Computed properties of Y2Sc2AlInP6 (P2/m)

Y2Sc2AlInP6 was derived from YScInN3 (P2/m; itself made from ScN by substitution) by replacing 50% of the In by Al in an ordered pattern, then replacing N by P.

How was it computed?
VASP relaxed the cell in r2SCAN, with PBE PAW potentials (Al, P, Sc_sv, Y_sv, In_d), a 520 eV cutoff, Gaussian smearing of 0.1 eV. A copy was also relaxed with PBEsol (VASP) and the machine-learned potential MACE-MPA-0.

Computing times, on virtual CPUs of a shared Intel Xeon server
Method | k-points | One run
r2SCAN (VASP) | 5×9×4 | 2.6 min on 8 CPUs
PBEsol (VASP) | 5×9×4 | 3.3 min on 4 CPUs
MACE-MPA-0 | n/a | under 1 s on 1 CPU
One run is the wall time to compute the 12-atom cell from scratch, at fixed geometry with those k-points, plus any analysis of its bands, orbitals and charges, which differs between methods.

The formation energy's elemental references include orthorhombic P. The density of states is a broadened average over interpolated bands, and can be 20% or more from the value at the Fermi level itself.

Where are the atoms?
data_Y2Sc2AlInP6
_symmetry_space_group_name_H-M 'P2/m'
_symmetry_Int_Tables_number 10
_cell_length_a 6.688
_cell_length_b 3.867
_cell_length_c 9.4
_cell_angle_alpha 90
_cell_angle_beta 90.06
_cell_angle_gamma 90
loop_
_atom_site_label
_atom_site_fract_x
_atom_site_fract_y
_atom_site_fract_z
P1 0.6682 0 0.1556
P2 0.1641 0.5 0.1537
P3 0 0 0.5
P4 0.5 0.5 0.5
Sc1 0.3322 0 0.3312
Y1 0.1667 0.5 0.6727
Al1 0 0 0
In1 0.5 0.5 0

What does the calculation predict?
Method | Formation energy (eV/atom) | Volume per atom (Å³) | Bulk modulus (GPa) | Density of states within 0.4 eV of E_F (states/eV per atom)
r2SCAN | −1.145 | 20.26 | n/a | 0.12
PBEsol | −1.004 | 19.62 | n/a | 0.20
MACE-MPA-0 | −0.952 | 20.39 | 89 | n/a

It has no band gap in r2SCAN, and the states at the Fermi level are mainly P p and Sc d.

What is known of its stability?
At 0 K, MACE-MPA-0 finds no imaginary vibration in a supercell of 48 atoms.